Relaxed structures: NdMgPO

Biaxial strain was applied to NdMgPO in the (11-20) plane. Positive strain is tensile. The atoms and the rest of the lattice relaxed, so that the only stress is the imposed one.

NdMgPO (R-3m), -0.8% biaxial strain in the (11-20) plane, spin-polarized, relaxed in PBEsol (VASP):
{"group": "C2/m", "cell": {"a": 6.954, "b": 4.074, "c": 10.48, "beta": 102.78}, "sites": [["Mg", "4i", 0.1984, 0.5, 0.091], ["Nd", "4i", 0.12, 0, 0.3608], ["O", "4i", 0.1956, 0, 0.5845], ["P", "4i", 0.1108, 0.5, 0.8301]]}

NdMgPO (R-3m), +0.8% biaxial strain in the (11-20) plane, spin-polarized, relaxed in PBEsol (VASP):
{"group": "C2/m", "cell": {"a": 7.066, "b": 4.021, "c": 10.649, "beta": 102.78}, "sites": [["Mg", "4i", 0.1956, 0.5, 0.0908], ["Nd", "4i", 0.121, 0, 0.3619], ["O", "4i", 0.1938, 0, 0.5834], ["P", "4i", 0.1093, 0.5, 0.8302]]}

NdMgPO (R-3m), +1.6% biaxial strain in the (11-20) plane, spin-polarized, relaxed in PBEsol (VASP):
{"group": "C2/m", "cell": {"a": 7.122, "b": 3.996, "c": 10.734, "beta": 102.78}, "sites": [["Mg", "4i", 0.1944, 0.5, 0.0908], ["Nd", "4i", 0.1216, 0, 0.3625], ["O", "4i", 0.1931, 0, 0.5828], ["P", "4i", 0.1085, 0.5, 0.8303]]}

NdMgPO (R-3m), +1.6% biaxial strain in the (11-20) plane, other dimensions held, spin-polarized, relaxed in PBEsol (VASP):
{"group": "C2/m", "cell": {"a": 7.122, "b": 4.047, "c": 10.734, "beta": 102.78}, "sites": [["Mg", "4i", 0.1957, 0.5, 0.0913], ["Nd", "4i", 0.1216, 0, 0.3629], ["O", "4i", 0.1936, 0, 0.5825], ["P", "4i", 0.1093, 0.5, 0.8304]]}
